Crystal record: TlCoSb (Pna21)

The starting structure is that of AuTlSb (Pna21), with Au replaced by Co.

VASP relaxed the atoms and the lattice in PBE, with PBE PAW potentials (Co, Sb, Tl_d), a 520 eV cutoff, Gaussian smearing of 0.1 eV and 4×2×4 k-points along the computed cell's own vectors. The spins are collinear and spin–orbit coupling is left out, so no moment has an orbital part. An atom's moment is the part within a sphere round it, so the atoms' moments needn't add up to the cell's.

Computing times, on virtual CPUs of a shared Intel Xeon server
Method | k-points | Work | Runs | Total CPU time
PBE (VASP) | 4×2×4 | 1 cell of 24 atoms, relaxed | 5 | 12 h
A total includes any relaxation, mostly from another method's geometry, and further runs for band edges, spin states, other properties or references, whose cells and meshes can differ.

The PBE formation energy is against the pure elements, each relaxed by the same method, and has no fitted corrections. In a test on known compounds, such values lay typically 0.05 eV per atom from measured enthalpies, and over 0.18 in one case of ten.

Net spin moment of the 24-atom cell: PBE gives 0.01 μB
Formation energy: PBE gives 0.215 eV/atom
Volume: PBE gives 21.83 Å³ per atom

In PBE the state given has no atom with a moment of 0.1 μB or more, and no gap or one of under 0.1 eV. Its spins started with sizes of 2.5 μB on Co. The crystal was first relaxed from a start with parallel spins, and two other patterns of signs were then tried at that geometry. Both ended with much the same moments as the first. An order that wasn't tried may lie lower. The relaxation kept the symmetry of the atoms and their starting spins. Any distortions of under 0.02 Å were then averaged out.

As the formation energy is positive, the crystal is unstable against its elements in this method.

The crystal is orthorhombic (Pna21). Its 24-atom cell in extended XYZ format, in Å:
24
Lattice="6.3641 0 0 0 13.2395 0 0 0 6.2177" pbc="T T T"
Co 0.148 5.145 2.944
Co 6.216 8.095 6.053
Co 3.034 11.764 6.053
Co 3.331 1.475 2.944
Co 0.247 1.873 6.185
Co 6.117 11.367 3.076
Co 2.935 8.493 3.076
Co 3.429 4.747 6.185
Sb 0.819 7.443 2.124
Sb 5.545 5.796 5.233
Sb 2.363 0.823 5.233
Sb 4.001 12.416 2.124
Sb 1.098 4.111 0.809
Sb 5.266 9.129 3.918
Sb 2.084 10.73 3.918
Sb 4.28 2.509 0.809
Tl 0.904 0.422 2.1
Tl 5.46 12.817 5.209
Tl 2.278 7.042 5.209
Tl 4.086 6.198 2.1
Tl 2.307 3.833 3.877
Tl 4.057 9.407 0.768
Tl 0.875 10.452 0.768
Tl 5.489 2.787 3.877

Spin moments in μB, in the same order of atoms:
PBE: 0.00 0.00 0.00 0.00 0.00 0.00 0.00 0.00 0.00 0.00 0.00 0.00 0.00 0.00 0.00 0.00 0.00 0.00 0.00 0.00 0.00 0.00 0.00 0.00